Crystal record: Mg6TeSe5 (C2/m)

This crystal was derived from MgSe (Fm-3m) by replacing 16.7% of the Se by Te in an ordered pattern.

Method
We optimised the atoms and lattice with plane-wave HSE06 in our DFT code, keeping the symmetry. For comparison we relaxed it with the machine-learned potential PET-OMat-S and LAK (VASP).

Computing times, on virtual CPUs of a shared AMD EPYC server
Method | k-points | One run
HSE06 (our DFT code) | 5×4×5 | 77 s on 6 CPUs
r2SCAN (our DFT code) | 5×4×5 | 1.7 min on 1 CPU
LAK (VASP) | 5×4×5 | not given
HSE12 (our DFT code) | 3×3×3 | 65 s on 2 CPUs
PET-OMat-S | n/a | under 1 s on 1 CPU
One run is the wall time to compute the 12-atom cell from scratch, at fixed geometry with those k-points, plus any analysis of its bands, orbitals and charges, which differs between methods. Semilocal runs correct the energies, forces and stresses of HSE12 (our DFT code) for a coarse k-mesh, and a single run's time leaves them out.

Spin-orbit coupling is left out of the properties listed below, though the crystal holds Te.

Structure
{"space_group": "C2/m (No. 12)", "abc_angstrom": [6.798, 11.776, 6.791], "angles": [90, 109.47, 90], "sites": [["Mg", "4i", 0.2367, 0, 0.2553], ["Mg", "8j", 0.2591, 0.3259, 0.2547], ["Te", "2b", 0, 0.5, 0], ["Se", "4h", 0, 0.3338, 0.5], ["Se", "4g", 0, 0.1662, 0], ["Se", "2c", 0, 0, 0.5]]}

Properties
Band gap (eV): HSE06 gives 2.17, LAK gives 2.05
Formation energy (eV/atom): HSE06 gives −1.314, PET-OMat-S gives −1.148, LAK gives −1.206
Volume per atom (Å³): HSE06 gives 21.36, PET-OMat-S gives 21.88, LAK gives 21.82
Bulk modulus (GPa): HSE06 gives 63, PET-OMat-S gives 55
Shear modulus (GPa): HSE06 gives 42, PET-OMat-S gives 38

In HSE06 the gap is direct in this ordered cell. PBEsol in our DFT code disagrees on the band gap, giving 1.36 eV. VdW-DF-cx in the program VASP disagrees on the band gap, giving 1.49 eV.

Stability
At 0 K, PBEsol in our DFT code finds no imaginary vibration at the zone centre. Its HSE06 energy of mixing from MgSe and MgTe in the Fm-3m structure is +18 meV/atom.